Sc5ZrRu6 (Immm)

The starting structure is a calculated one from the Alexandria database (agm006074487).

r2SCAN: meta-GGA DFT (our DFT code), gave the structure
HSE06: hybrid DFT (our DFT code), at the r2SCAN geometry
PBEsol: plane-wave DFT (our DFT code), relaxed for itself
PET-OMAD-S: machine-learned potential, relaxed for itself

Computing times, on virtual CPUs of a shared AMD EPYC server
Method | k-points | One run
r2SCAN (our DFT code) | 7×7×7 | 1.7 min on 2 CPUs
r2SCAN (VASP) | 7×7×7 | not given
PBEsol (our DFT code) | 7×7×7 | 91 s on 1 CPU
HSE06 (our DFT code) | 7×7×7 | 74 s on 16 CPUs
HISS (our DFT code) | 7×7×7 | 76 s on 16 CPUs
PET-OMAD-S | n/a | under 1 s on 1 CPU
One run is the wall time to compute the 12-atom cell from scratch, at fixed geometry with those k-points, plus any analysis of its bands, orbitals and charges, which differs between methods.

HSE06 tends to make a metal's bands too wide and its moments too large, so a GGA is often nearer to measurement. The density of states is a broadened average over interpolated bands, and can be 20% or more from the value at the Fermi level itself.

The crystal is orthorhombic (Immm). Its primitive cell in POSCAR format:
Sc5ZrRu6
1.0
-4.5299 0 0
0 6.4179 0
2.2649 -3.209 -6.7837
Sc Zr Ru
5 1 6
Direct
0 0 0
0.6692 0.6692 0.3384
0.3308 0.3308 0.6616
0.3339 0.8339 0.6677
0.6661 0.1661 0.3323
0 0.5 0
0.5 0.7473 0
0.5 0.2527 0
0.8344 0.086 0.6688
0.1656 0.914 0.3312
0.8344 0.5828 0.6688
0.1656 0.4172 0.3312

Property | r2SCAN | HSE06 | PBEsol | PET-OMAD-S
Formation energy (eV/atom) | −0.631 | n/a | −0.544 | −0.555
Volume per atom (Å³) | 16.43 | n/a | 16.03 | 15.98
Bulk modulus (GPa) | n/a | n/a | 164 | 146
Density of states within 0.4 eV of E_F (states/eV per atom) | 0.75 | 0.49 | 0.81 | n/a
Shear modulus (GPa) | n/a | n/a | 66 | 55
Debye temperature from elasticity (K) | n/a | n/a | 382 | 348
Highest phonon at Γ (cm⁻¹) | n/a | n/a | 286 | 277

It has no band gap in r2SCAN. It has none in HSE06 or HISS either.

At 0 K, PBEsol finds no imaginary vibration at the zone centre.